Computed properties of Ga2SSe2 (Imm2)

The starting structure is a calculated one, made by putting other elements into a structure from the Materials Project or the Crystallography Open Database and relaxing it with the learned potential PET-OMat.

The geometry is from r2SCAN (our DFT code, 500 eV cutoff) under symmetry constraints. Single-point runs followed with the hybrid HSE06 (VASP).

Computing times, on virtual CPUs of a shared AMD EPYC server
Method | k-points | One run
r2SCAN (our DFT code) | 7×7×7 | 57 s on 1 CPU
r2SCAN (VASP) | 7×7×7 | not given
r2SCAN+D4 (our DFT code) | 7×7×7 | 32 s on 1 CPU
TASK (VASP) | 7×7×7 | not given
DD-PBE0 (our DFT code) | 4×4×4 | 68 s on 1 CPU
HSE06 (VASP) | 4×4×4 | not given
One run is the wall time to compute the 5-atom cell from scratch, at fixed geometry with those k-points, plus any analysis of its bands, orbitals and charges, which differs between methods. One run of DD-PBE0 (our DFT code) leaves out the run for its permittivity.

The formation energy's elemental references include the S8 molecule. For the thermal conductivity, force constants were fitted to randomly displaced supercells, with k-meshes of their own, for the phonons' Boltzmann equation with three-phonon, four-phonon and isotope scattering. The crystal is perfect, ordered and at its 0 K volume, and conduction and scattering by electrons are left out. With r2SCAN or PBEsol, half of about 90 measured crystals came within a fifth and nine in ten within a factor of 2, not counting the softest and most anharmonic, for which no value is given. A random alloy can conduct several times less than an ordered one, and tens of times less if its masses differ widely. A learned potential lacks long-range dipole forces, and is typically 10 to 25% from DFT.

Band gap (eV): r2SCAN gives 1.80, HSE06 gives 2.43
Formation energy (eV/atom): r2SCAN gives −0.742
Volume per atom (Å³): r2SCAN gives 24.31
Mean lattice thermal conductivity at 300 K (W/(m K)): r2SCAN gives 10.1

In r2SCAN the gap is indirect; the valence edge is mainly S p. PBEsol+D4 in our DFT code disagrees on the volume per atom, giving 22.54 Å³. Local-orbital WC in the program GPAW disagrees on the band gap, giving 1.17 eV.

At 0 K, r2SCAN finds no imaginary vibration at the zone centre.

data_Ga2SSe2
_symmetry_space_group_name_H-M 'Imm2'
_symmetry_Int_Tables_number 44
_cell_length_a 3.836
_cell_length_b 11.396
_cell_length_c 5.562
_cell_angle_alpha 90
_cell_angle_beta 90
_cell_angle_gamma 90
loop_
_atom_site_label
_atom_site_fract_x
_atom_site_fract_y
_atom_site_fract_z
S1 0 0 0.234
Ga1 0 0.1569 0.9993
Se1 0 0.3408 0.2235